Crystal record: ZnSiO3 (Pmn21)

The starting structure is that of Al2O3 (Pnnm), with Al replaced by equal parts of Zn and Si in one ordered arrangement.

The DFT code relaxed the cell in PBE, with the DFT code's soft PAW datasets, plane waves to 420 eV, Gaussian smearing of 0.1 eV. That geometry also served for the hybrid HSE06. A copy was also relaxed with the machine-learned potential SevenNet-l3i5.

Computing times, on virtual CPUs of a shared Intel Xeon (Granite Rapids) server
Method | k-points | One run
PBE | 11×7×3 | 92 s on 1 CPU
r2SCAN | 11×7×3 | 51 s on 1 CPU
HSE06 | 6×4×2 | 2.6 min on 2 CPUs
SevenNet-l3i5 | n/a | under 1 s on 1 CPU
One run is the wall time to compute the 10-atom cell from scratch, at fixed geometry with those k-points, plus any analysis of its bands, orbitals and charges, which differs between methods.

A machine-learned potential finds that this structure, once disturbed, distorts and gains at least 80 meV per atom.

The crystal is orthorhombic (Pmn21). Its primitive cell in JSON:
{"lattice_angstrom": [[2.9406, 0.0, 0.0], [0.0, 4.8827, 0.0], [0.0, 0.0, 9.8829]], "species": ["O", "O", "O", "O", "O", "O", "Si", "Si", "Zn", "Zn"], "fractional": [[0.5, 0.4351, 0.2346], [0.0, 0.7934, 0.9886], [0.0, 0.5649, 0.7346], [0.0, 0.9969, 0.2875], [0.5, 0.0031, 0.7875], [0.5, 0.2066, 0.4886], [0.5, 0.1631, 0.3313], [0.0, 0.8369, 0.8313], [0.5, 0.3601, 0.658], [0.0, 0.6399, 0.158]]}

Property | Method and value
Band gap (eV) | PBE gives 2.64, HSE06 gives 4.44
Formation energy (eV/atom) | PBE gives −2.073, SevenNet-l3i5 gives −2.081
Volume per atom (Å³) | PBE gives 14.19, SevenNet-l3i5 gives 14.20
Harmonic-mean electron mass (m_e) | PBE gives 0.420

In PBE the gap is direct; the valence edge is mainly O p; the conduction edge is mainly Zn s, O s and Si s. r2SCAN in a DFT program disagrees on the volume per atom, giving 13.15 Å³.

At 0 K, PBE finds it unstable, with imaginary vibration at the zone centre (down to 59i cm⁻¹).